Relaxed structures: Ce3TiO8

In Ce3TiO8, every Ti atom was replaced by Sn or Hf. Each began in the structure of Ce3TiO8, and the atoms and the lattice relaxed within its symmetry.

Ce3TiO8 (P4/mmm), unstable to distortion according to a learned potential, relaxed in PBE (VASP):
{"group": "P4/mmm", "cell": {"a": 3.753, "c": 10.712}, "sites": [["Ce", "1a", 0, 0, 0], ["Ce", "2h", 0.5, 0.5, 0.2595], ["O", "4i", 0, 0.5, 0.1299], ["O", "4i", 0, 0.5, 0.3893], ["Ti", "1b", 0, 0, 0.5]]}

Ce3SnO8 (P4/mmm), unstable to distortion according to a learned potential, relaxed in PBE (VASP):
{"group": "P4/mmm", "cell": {"a": 3.815, "c": 10.82}, "sites": [["Ce", "1a", 0, 0, 0], ["Ce", "2h", 0.5, 0.5, 0.2537], ["O", "4i", 0, 0.5, 0.1273], ["O", "4i", 0, 0.5, 0.3829], ["Sn", "1b", 0, 0, 0.5]]}

Ce3HfO8 (P4/mmm), unstable to distortion according to a learned potential, relaxed in PBE (VASP):
{"group": "P4/mmm", "cell": {"a": 3.786, "c": 10.782}, "sites": [["Ce", "1a", 0, 0, 0], ["Ce", "2h", 0.5, 0.5, 0.2563], ["Hf", "1b", 0, 0, 0.5], ["O", "4i", 0, 0.5, 0.1283], ["O", "4i", 0, 0.5, 0.3856]]}
